Relaxed structures from a DFT study of Fe on Si's site in SiC (F-43m); neutral

They can include metastable forms, forms that only their symmetry keeps from distorting, and reference structures, such as a clean host or a free molecule. Many lattices were held, and may come from another functional.

A supercell with the defect (32 C, 1 Fe and 31 Si atoms), relaxed in r2SCAN:
64
Lattice="0 8.7081 0 -8.7081 0 0 0 0 8.7081" pbc="T T T"
Si -4.354 0 0
Fe 0 0 0
Si -2.177 2.177 0.01
Si -4.354 4.354 0
Si 0 4.354 0
Si -6.531 6.531 0.01
C -7.611 1.097 1.097
C -3.269 1.09 1.091
C -5.442 3.266 1.089
C -1.09 3.27 1.091
C -7.617 5.439 1.091
C -3.266 5.442 1.089
C -5.438 7.618 1.091
C -1.097 7.611 1.097
Si -2.177 0.01 2.177
Si -4.356 2.177 2.177
Si -0.01 2.177 2.177
Si -6.531 4.352 2.177
Si -2.177 4.357 2.177
Si -8.698 6.531 2.177
Si -4.351 6.531 2.177
Si -6.531 8.698 2.177
C -5.442 1.089 3.266
C -1.09 1.09 3.27
C -7.619 3.266 3.266
C -3.265 3.266 3.266
C -5.442 5.442 3.266
C -1.088 5.442 3.266
C -7.617 7.618 3.27
C -3.266 7.62 3.266
Si -4.354 0 4.354
Si 0 0 4.354
Si -6.531 2.177 4.352
Si -2.177 2.177 4.357
Si -4.354 4.354 4.354
Si 0 4.354 4.354
Si -6.531 6.531 4.357
Si -2.177 6.531 4.352
C -7.617 1.09 5.439
C -3.266 1.089 5.442
C -5.442 3.266 5.443
C -1.088 3.266 5.442
C -7.619 5.442 5.442
C -3.265 5.442 5.443
C -5.442 7.62 5.442
C -1.09 7.618 5.439
Si -6.531 0.01 6.531
Si -8.698 2.177 6.531
Si -4.351 2.177 6.531
Si -6.531 4.357 6.531
Si -2.177 4.352 6.531
Si -4.356 6.531 6.531
Si -0.01 6.531 6.531
Si -2.177 8.698 6.531
C -5.438 1.09 7.618
C -1.096 1.097 7.612
C -7.617 3.27 7.618
C -3.266 3.266 7.62
C -5.442 5.442 7.62
C -1.09 5.439 7.618
C -7.611 7.611 7.611
C -3.269 7.618 7.618
Si -6.531 2.177 8.698
Si -2.177 6.531 8.698

A supercell with the defect (108 C, 1 Fe and 107 Si atoms), relaxed in r2SCAN:
216
Lattice="0 13.0622 0 -13.0622 0 0 0 0 13.0622" pbc="T T T"
Si -8.708 0 0
Si -4.354 0 0
Fe 0.001 0 -0.001
Si -6.531 2.177 0
Si -2.177 2.177 0.01
Si -8.707 4.355 -0.001
Si -4.355 4.355 0.002
Si 0 4.354 0
Si -10.885 6.531 0
Si -6.531 6.531 0.001
Si -2.177 6.531 0
Si -8.707 8.707 0.002
Si -4.355 8.708 -0.001
Si 0 8.709 0
Si -10.885 10.885 0.01
Si -6.531 10.885 0
C -11.965 1.097 1.097
C -7.62 1.088 1.088
C -3.27 1.091 1.091
C -9.796 3.266 1.088
C -5.444 3.266 1.089
C -1.091 3.27 1.091
C -11.974 5.442 1.088
C -7.62 5.443 1.088
C -3.267 5.444 1.089
C -9.796 7.618 1.089
C -5.443 7.62 1.089
C -1.088 7.62 1.088
C -11.972 9.792 1.091
C -7.618 9.796 1.089
C -3.266 9.796 1.088
C -9.792 11.971 1.091
C -5.442 11.974 1.088
C -1.097 11.965 1.097
Si -6.531 0 2.177
Si -2.177 0.01 2.177
Si -8.709 2.176 2.176
Si -4.357 2.179 2.179
Si -0.01 2.177 2.177
Si -10.886 4.353 2.176
Si -6.532 4.355 2.177
Si -2.179 4.357 2.179
Si -8.708 6.53 2.177
Si -4.354 6.532 2.177
Si 0 6.531 2.177
Si -10.884 8.705 2.179
Si -6.53 8.708 2.177
Si -2.176 8.709 2.176
Si -13.053 10.886 2.177
Si -8.705 10.884 2.179
Si -4.353 10.886 2.176
Si -10.885 13.052 2.177
C -9.796 1.088 3.267
C -5.444 1.089 3.267
C -1.091 1.091 3.27
C -11.974 3.266 3.267
C -7.621 3.265 3.265
C -3.266 3.266 3.266
C -9.797 5.442 3.265
C -5.443 5.443 3.266
C -1.089 5.444 3.267
C -11.973 7.618 3.267
C -7.619 7.619 3.266
C -3.265 7.62 3.265
C -9.796 9.796 3.266
C -5.442 9.797 3.265
C -1.088 9.796 3.266
C -11.972 11.971 3.27
C -7.618 11.973 3.267
C -3.266 11.974 3.266
Si -4.355 0.001 4.355
Si 0 0 4.354
Si -10.886 2.176 4.353
Si -6.532 2.177 4.354
Si -2.179 2.179 4.357
Si -8.708 4.354 4.354
Si -4.354 4.355 4.354
Si -0.002 4.355 4.355
Si -10.885 6.531 4.354
Si -6.531 6.531 4.354
Si -2.177 6.532 4.354
Si -8.707 8.708 4.354
Si -4.354 8.709 4.354
Si 0.001 8.708 4.355
Si -10.884 10.884 4.357
Si -6.53 10.885 4.354
Si -2.176 10.886 4.353
Si -8.707 13.061 4.355
C -11.974 1.088 5.442
C -7.62 1.089 5.443
C -3.267 1.089 5.444
C -9.797 3.265 5.442
C -5.443 3.266 5.443
C -1.089 3.266 5.444
C -11.974 5.443 5.443
C -7.62 5.442 5.443
C -3.266 5.443 5.443
C -9.796 7.619 5.443
C -5.443 7.62 5.443
C -1.089 7.62 5.443
C -11.973 9.796 5.444
C -7.619 9.796 5.443
C -3.265 9.797 5.442
C -9.796 11.973 5.444
C -5.443 11.974 5.443
C -1.088 11.974 5.442
Si -10.885 0 6.531
Si -6.531 -0.001 6.531
Si -2.177 0 6.531
Si -8.708 2.177 6.53
Si -4.354 2.177 6.532
Si 0 2.177 6.531
Si -10.885 4.355 6.53
Si -6.531 4.354 6.531
Si -2.177 4.355 6.532
Si -8.708 6.531 6.531
Si -4.354 6.531 6.531
Si -0.001 6.531 6.531
Si -10.885 8.708 6.532
Si -6.531 8.708 6.531
Si -2.177 8.708 6.53
Si -8.708 10.885 6.532
Si -4.354 10.885 6.53
Si 0 10.885 6.531
C -9.796 1.089 7.618
C -5.443 1.089 7.62
C -1.088 1.088 7.62
C -11.973 3.266 7.618
C -7.62 3.266 7.62
C -3.265 3.265 7.621
C -9.797 5.443 7.619
C -5.443 5.442 7.62
C -1.088 5.443 7.62
C -11.974 7.619 7.62
C -7.62 7.62 7.62
C -3.266 7.619 7.619
C -9.797 9.797 7.621
C -5.443 9.796 7.619
C -1.089 9.796 7.618
C -11.974 11.974 7.62
C -7.62 11.974 7.62
C -3.267 11.973 7.618
Si -8.707 0.001 8.707
Si 0 0 8.708
Si -10.884 2.179 8.705
Si -6.53 2.177 8.708
Si -2.176 2.176 8.709
Si -8.708 4.355 8.708
Si -4.354 4.354 8.708
Si 0.001 4.355 8.707
Si -10.885 6.532 8.708
Si -6.531 6.531 8.708
Si -2.177 6.53 8.708
Si -8.708 8.709 8.708
Si -4.354 8.708 8.707
Si -0.002 8.707 8.707
Si -10.886 10.886 8.709
Si -6.532 10.885 8.708
Si -2.179 10.884 8.705
Si -4.355 13.061 8.707
C -11.971 1.091 9.792
C -7.618 1.089 9.796
C -3.267 1.088 9.796
C -9.796 3.266 9.796
C -5.442 3.265 9.797
C -1.088 3.266 9.796
C -11.973 5.444 9.796
C -7.62 5.443 9.797
C -3.265 5.442 9.797
C -9.797 7.62 9.797
C -5.443 7.619 9.796
C -1.089 7.618 9.796
C -11.974 9.796 9.796
C -7.621 9.797 9.797
C -3.266 9.796 9.796
C -9.796 11.975 9.796
C -5.444 11.973 9.796
C -1.091 11.971 9.792
Si -10.885 0.01 10.885
Si -6.531 0 10.885
Si -13.053 2.178 10.885
Si -8.705 2.179 10.884
Si -4.353 2.176 10.886
Si -10.884 4.357 10.884
Si -6.53 4.355 10.885
Si -2.176 4.353 10.886
Si -8.708 6.532 10.885
Si -4.354 6.531 10.885
Si 0 6.531 10.885
Si -10.886 8.709 10.886
Si -6.532 8.708 10.885
Si -2.179 8.705 10.884
Si -8.709 10.886 10.886
Si -4.357 10.884 10.884
Si -0.01 10.885 10.885
Si -2.177 13.052 10.885
C -9.792 1.091 11.971
C -5.442 1.088 11.974
C -1.097 1.097 11.965
C -11.971 3.27 11.971
C -7.619 3.266 11.973
C -3.267 3.266 11.974
C -9.796 5.444 11.973
C -5.443 5.443 11.974
C -1.088 5.442 11.974
C -11.974 7.62 11.974
C -7.62 7.619 11.974
C -3.267 7.618 11.973
C -9.796 9.796 11.974
C -5.444 9.796 11.973
C -1.091 9.792 11.972
C -11.965 11.965 11.965
C -7.62 11.974 11.974
C -3.27 11.971 11.972
Si -10.885 2.178 13.053
Si -2.177 10.886 13.053

A supercell with the defect (32 C, 1 Fe and 31 Si atoms), relaxed in HSE06 with r2SCAN's correction to the forces for the k-mesh:
64
Lattice="0 8.6873 0 -8.6873 0 0 0 0 8.6873" pbc="T T T"
Si -4.343 0.001 -0.001
Si -2.171 2.172 0.009
Si 0.001 4.345 -0.001
Si -6.515 6.516 0.009
C -7.596 1.091 1.093
C -3.263 1.087 1.089
C -5.43 3.257 1.086
C -1.089 3.261 1.089
C -7.601 5.424 1.089
C -3.259 5.428 1.087
C -5.426 7.598 1.089
C -1.093 7.594 1.093
Si -2.171 0.01 2.171
Si -4.345 2.173 2.171
Si -0.009 2.172 2.171
Si -6.514 4.342 2.171
Si -2.171 4.347 2.171
Si -8.678 6.517 2.171
Si -4.34 6.516 2.171
Si -6.515 8.679 2.171
C -5.431 1.085 3.258
C -1.089 1.087 3.263
C -7.603 3.257 3.258
C -3.259 3.257 3.259
C -5.431 5.428 3.259
C -1.087 5.428 3.259
C -7.601 7.598 3.263
C -3.259 7.601 3.259
Si -4.343 0.002 4.343
Si 0.001 0.001 4.343
Si -6.514 2.173 4.34
Si -2.171 2.173 4.345
Si -8.686 4.345 4.343
Si -4.343 4.345 4.343
Si -6.514 6.516 4.345
Si -2.171 6.516 4.34
C -7.6 1.087 5.426
C -3.258 1.085 5.431
C -5.43 3.257 5.43
C -1.086 3.257 5.43
C -7.603 5.429 5.431
C -3.259 5.428 5.431
C -5.43 7.601 5.43
C -1.089 7.598 5.426
Si -6.514 0.011 6.514
Si -8.676 2.173 6.514
Si -4.34 2.173 6.514
Si -6.514 4.348 6.514
Si -2.171 4.342 6.514
Si -4.345 6.516 6.514
Si -0.009 6.516 6.515
Si -2.171 8.679 6.515
C -5.426 1.087 7.6
C -1.093 1.091 7.596
C -7.6 3.261 7.6
C -3.258 3.257 7.603
C -5.431 5.429 7.603
C -1.089 5.424 7.601
C -7.596 7.594 7.596
C -3.263 7.598 7.601
Fe -8.685 0.002 8.685
Si -6.514 2.173 8.676
Si -4.343 4.345 8.686
Si -2.171 6.517 8.678

A supercell with the defect (32 C, 1 Fe and 31 Si atoms), relaxed in PBEsol with r2SCAN's correction to the forces for the k-mesh:
64
Lattice="0 8.7165 0 -8.7165 0 0 0 0 8.7165" pbc="T T T"
Si -2.177 2.178 0.011
Si -6.538 6.54 0.011
C -7.629 1.087 1.089
C -3.274 1.091 1.092
C -5.45 3.267 1.09
C -1.092 3.273 1.092
C -7.626 5.442 1.092
C -3.269 5.448 1.09
C -5.444 7.624 1.092
C -1.089 7.627 1.089
Si -2.177 0.013 2.177
Si -4.36 2.18 2.178
Si -0.011 2.178 2.177
Si -6.536 4.356 2.178
Si -2.178 4.362 2.178
Si -8.704 6.54 2.177
Si -4.354 6.538 2.178
Si -6.538 8.706 2.177
C -5.45 1.089 3.269
C -1.092 1.091 3.274
C -7.628 3.267 3.269
C -3.27 3.268 3.27
C -5.449 5.447 3.27
C -1.09 5.448 3.269
C -7.626 7.624 3.274
C -3.269 7.626 3.269
Si -8.716 0.001 4.357
Si -4.357 0.001 4.357
Si -6.536 2.18 4.354
Si -2.178 2.18 4.36
Si -8.716 4.359 4.357
Si -4.357 4.359 4.357
Si -6.536 6.538 4.36
Si -2.178 6.538 4.354
C -7.626 1.091 5.444
C -3.269 1.089 5.45
C -5.449 3.268 5.449
C -1.09 3.267 5.45
C -7.628 5.448 5.45
C -3.27 5.447 5.449
C -5.45 7.626 5.45
C -1.092 7.624 5.444
Si -6.538 0.013 6.538
Si -8.704 2.178 6.538
Si -4.354 2.18 6.536
Si -6.536 4.362 6.536
Si -2.178 4.356 6.536
Si -4.36 6.538 6.536
Si -0.011 6.54 6.538
Si -2.177 8.706 6.538
C -5.444 1.091 7.626
C -1.089 1.087 7.629
C -7.626 3.273 7.626
C -3.269 3.267 7.628
C -5.45 5.448 7.628
C -1.092 5.442 7.626
C -7.629 7.627 7.629
C -3.274 7.624 7.626
Fe -8.716 0.001 8.716
Si -4.357 0.001 8.716
Si -6.538 2.178 8.704
Si -8.716 4.359 8.716
Si -4.357 4.359 8.716
Si -2.177 6.54 8.704
